Relaxed structures: SiGe

In SiGe, a fraction x of the Si atoms was replaced by Sn. Every composition used one cell of 8 atoms with 4 of these sites, and the atoms and the lattice relaxed.

SnSi3Ge4 (P-43m), relaxed in PBE (our DFT code):
{"group": "P-43m", "cell": {"a": 5.748}, "sites": [["Ge", "4e", 0.2615, 0.2615, 0.7385], ["Si", "3c", 0, 0.5, 0.5], ["Sn", "1a", 0, 0, 0]]}

SnSiGe2 (P-4m2), relaxed in PBE (our DFT code):
{"group": "P-4m2", "cell": {"a": 4.159, "c": 5.94}, "sites": [["Ge", "2g", 0, 0.5, 0.2746], ["Si", "1c", 0.5, 0.5, 0.5], ["Sn", "1a", 0, 0, 0]]}

SnSiGe2 (P-4m2), relaxed in LDA (CP2K):
{"group": "P-4m2", "cell": {"a": 4.053, "c": 5.764}, "sites": [["Ge", "2g", 0, 0.5, 0.2725], ["Si", "1c", 0.5, 0.5, 0.5], ["Sn", "1a", 0, 0, 0]]}

Sn3SiGe4 (P-43m), relaxed in PBE (our DFT code):
{"group": "P-43m", "cell": {"a": 6.056}, "sites": [["Ge", "4e", 0.2631, 0.2631, 0.2631], ["Si", "1b", 0.5, 0.5, 0.5], ["Sn", "3d", 0, 0, 0.5]]}
